Monoclinic Cs4Sn4BrCl11 from first principles

This crystal was derived from CsPbBr3 (Pnma) by replacing Pb by Sn, then replacing 91.7% of the Br by Cl in an ordered pattern.

The DFT code relaxed the cell in r2SCAN, with the DFT code's soft PAW datasets, plane waves to 500 eV, Gaussian smearing of 0.02 eV. A copy was also relaxed with the hybrid HSE06.

Computing times, on virtual CPUs of a shared AMD EPYC server
Method | k-points | One run
r2SCAN | 2×5×1 | 60 s on 2 CPUs
r2SCAN+D3(BJ) | 2×5×1 | 37 s on 2 CPUs
HSE06 | 2×4×1 | 1.9 min on 2 CPUs
Hartree-Fock | 2×4×1 | 4.3 min on 2 CPUs
One run is the wall time to compute the 20-atom cell from scratch, at fixed geometry with those k-points, plus any analysis of its bands, orbitals and charges, which differs between methods. Semilocal runs correct the energies, forces and stresses of HSE06 and Hartree-Fock for a coarse k-mesh, and a single run's time leaves them out.

A machine-learned potential finds that this structure, once disturbed, distorts and gains at least 9 meV per atom. The formation energy's elemental references include the Br2 molecule. The HSE06 k-mesh is coarse, which can put its gap about 0.05 eV off.

The crystal is monoclinic (Pm). Its primitive cell in extended XYZ format, in Å:
20
Lattice="9.1162 0 0.0259 0 4.3202 0 0.0435 0 16.7244" pbc="T T T"
Cl 6.58 1.08 5.15
Cl 2.601 3.24 11.604
Cl 7.119 3.24 13.46
Cl 2.022 1.08 3.278
Cl 1.811 3.24 0.179
Cl 6.372 3.24 8.222
Cl 2.789 1.08 8.517
Cl 8.889 1.08 10.8
Cl 0.295 3.24 5.982
Cl 4.833 3.24 2.433
Cl 4.291 1.08 14.245
Br 7.375 1.08 16.644
Cs 5.4 1.08 10.967
Cs 3.776 3.24 5.752
Cs 8.343 3.24 2.734
Cs 0.848 1.08 14.072
Sn 8.022 1.08 7.206
Sn 1.149 3.24 9.56
Sn 5.62 3.24 15.479
Sn 3.461 1.08 1.219

At 0 K, r2SCAN finds it unstable, with imaginary vibration at the zone centre (down to 71i cm⁻¹).

Property | r2SCAN | HSE06
Band gap (eV) | 3.37 | 3.81
Formation energy (eV/atom) | −1.632 | −1.492
Volume per atom (Å³) | 32.93 | 33.89
Harmonic-mean electron mass (m_e) | 0.905 | 0.904

In r2SCAN the gap is indirect; the valence edge is mainly Cl p and Sn s; the conduction edge is mainly Sn p. Hartree-Fock typically makes a semiconductor's gap 5.9 eV too wide. Hartree-Fock in a DFT program disagrees on the band gap, giving 9.50 eV. The machine-learned potential PET-OMAD-S+D3(BJ) disagrees on the volume per atom, giving 29.32 Å³.